Relaxed structures: Au6Cu7

Films of Au6Cu7 with (10-11) faces were cut to different thicknesses. Each has the bulk's composition, and bare surfaces. The in-plane lattice was held at the bulk's, and all atoms relaxed.

The (10-11) surface of Au6Cu7 (R-3m), 4.2 Å film, relaxed in r2SCAN:
13
Lattice="4.953 0 0 -2.4765 8.8701 0 0 0 16.7673" pbc="T T F"
Au 2.476 5.285 6.767
Cu 0 6.388 6.759
Au 2.476 8.022 7.018
Cu 1.226 1.39 7.837
Cu 3.727 1.39 7.837
Au 0 4.002 7.786
Cu 0 8.186 8.384
Cu -1.25 6.113 8.93
Cu 1.25 6.113 8.93
Au 2.476 3.5 8.981
Au 2.476 8.35 9.749
Cu 2.476 1.114 10.009
Au 0 2.217 10

The (10-11) surface of Au6Cu7 (R-3m), 4.2 Å film, relaxed in PBEsol:
13
Lattice="4.9117 0 0 -2.4558 8.8213 0 0 0 16.7673" pbc="T T F"
Au 2.456 5.214 6.792
Cu 0 6.358 6.76
Au 2.456 7.929 7.043
Cu 1.215 1.38 7.834
Cu 3.697 1.38 7.834
Au 0 3.983 7.78
Cu 0 8.141 8.384
Cu -1.241 6.081 8.933
Cu 1.241 6.081 8.933
Au 2.456 3.478 8.987
Au 2.456 8.353 9.724
Cu 2.456 1.103 10.007
Au 0 2.247 9.975

The (10-11) surface of Au6Cu7 (R-3m), 8.4 Å film, relaxed in r2SCAN:
26
Lattice="4.953 0 0 -2.4765 8.8701 0 0 0 20.9619" pbc="T T F"
Au 2.476 5.261 6.716
Cu 0 6.349 6.69
Au 2.476 8.052 7.234
Au 0 3.878 7.581
Cu 1.226 1.488 7.846
Cu 3.727 1.488 7.846
Cu 0 8.257 8.228
Cu -1.224 6.096 8.836
Cu 1.224 6.096 8.836
Au 2.476 3.572 9.03
Cu 2.476 1.128 10.009
Au 2.476 8.234 10.046
Au 0 2.108 10.163
Au 0 4.71 10.799
Au 0 7.455 10.916
Cu 2.476 5.69 10.953
Au 2.476 3.246 11.932
Cu 1.224 0.722 12.126
Cu 3.728 0.722 12.126
Cu 2.476 7.431 12.734
Cu -1.226 5.33 13.115
Cu 1.226 5.33 13.115
Au 0 2.94 13.381
Au 0 7.637 13.728
Au 2.476 1.557 14.245
Cu 0 0.469 14.272

The (10-11) surface of Au6Cu7 (R-3m), 8.4 Å film, relaxed in PBEsol:
26
Lattice="4.9117 0 0 -2.4558 8.8213 0 0 0 20.9619" pbc="T T F"
Cu 0 6.301 6.709
Au 2.456 5.19 6.753
Au 2.456 7.961 7.246
Au 0 3.853 7.643
Cu 1.214 1.459 7.86
Cu 3.698 1.459 7.86
Cu 0 8.19 8.256
Cu -1.214 6.053 8.855
Cu 1.214 6.053 8.855
Au 2.456 3.546 9.056
Cu 2.456 1.103 10.009
Au 2.456 8.206 10.021
Au 0 2.107 10.154
Au 0 4.675 10.808
Au 0 7.397 10.941
Cu 2.456 5.678 10.952
Au 2.456 3.235 11.906
Cu 1.214 0.728 12.107
Cu 3.698 0.728 12.107
Cu 2.456 7.413 12.706
Cu -1.214 5.323 13.102
Cu 1.214 5.323 13.102
Au 0 2.929 13.319
Au 0 7.641 13.716
Au 2.456 1.591 14.209
Cu 0 0.48 14.253

The (10-11) surface of Au6Cu7 (R-3m), 12.6 Å film, relaxed in r2SCAN:
39
Lattice="4.953 0 0 -2.4765 8.8701 0 0 0 25.1564" pbc="T T F"
Au 2.476 5.253 6.678
Cu 0 6.344 6.662
Au 2.476 8.026 7.207
Au 0 3.874 7.568
Cu 1.229 1.458 7.823
Cu 3.724 1.458 7.823
Cu 0 8.228 8.246
Cu -1.218 6.089 8.806
Cu 1.218 6.089 8.806
Au 2.476 3.551 8.969
Cu 2.476 1.097 9.986
Au 2.476 8.222 10.008
Au 0 2.114 10.111
Au 0 4.733 10.766
Cu 2.476 5.656 10.878
Au 0 7.463 11.112
Au 2.476 3.18 11.852
Cu 1.23 0.781 12.114
Cu 3.723 0.781 12.114
Cu 2.476 7.502 12.578
Cu -1.246 5.353 13.042
Cu 1.246 5.353 13.042
Au 0 2.955 13.305
Au 0 7.542 14.044
Cu 0 0.479 14.279
Au 2.476 1.402 14.39
Au 2.476 4.021 15.046
Au 2.476 6.783 15.149
Cu 0 5.038 15.17
Au 0 2.584 16.187
Cu 1.258 0.046 16.351
Cu 3.695 0.046 16.351
Cu 0 6.777 16.91
Cu -1.247 4.677 17.334
Cu 1.247 4.677 17.334
Au 2.476 2.261 17.588
Au 2.476 6.978 17.949
Au 0 0.881 18.478
Cu 0 8.661 18.495

The (10-11) surface of Au6Cu7 (R-3m), 12.6 Å film, relaxed in PBEsol:
39
Lattice="4.9117 0 0 -2.4558 8.8213 0 0 0 25.1564" pbc="T T F"
Au 2.456 5.164 6.737
Cu 0 6.279 6.7
Au 2.456 7.924 7.24
Au 0 3.83 7.645
Cu 1.216 1.416 7.866
Cu 3.696 1.416 7.866
Cu 0 8.149 8.29
Cu -1.209 6.031 8.839
Cu 1.209 6.031 8.839
Au 2.456 3.508 9.026
Cu 2.456 1.057 10.012
Au 2.456 8.177 10.007
Au 0 2.089 10.139
Au 0 4.675 10.782
Cu 2.456 5.626 10.895
Au 0 7.385 11.128
Au 2.456 3.156 11.866
Cu 1.223 0.764 12.121
Cu 3.688 0.764 12.121
Cu 2.456 7.461 12.578
Cu -1.232 5.337 13.035
Cu 1.232 5.337 13.035
Au 0 2.945 13.29
Au 0 7.538 14.028
Cu 0 0.475 14.262
Au 2.456 1.426 14.375
Au 2.456 4.012 15.017
Cu 0 5.044 15.144
Au 2.456 6.745 15.15
Au 0 2.593 16.131
Cu 1.246 0.07 16.317
Cu 3.665 0.07 16.317
Cu 0 6.773 16.866
Cu -1.24 4.685 17.291
Cu 1.24 4.685 17.291
Au 2.456 2.271 17.512
Au 2.456 6.998 17.916
Au 0 0.937 18.42
Cu 0 8.643 18.456
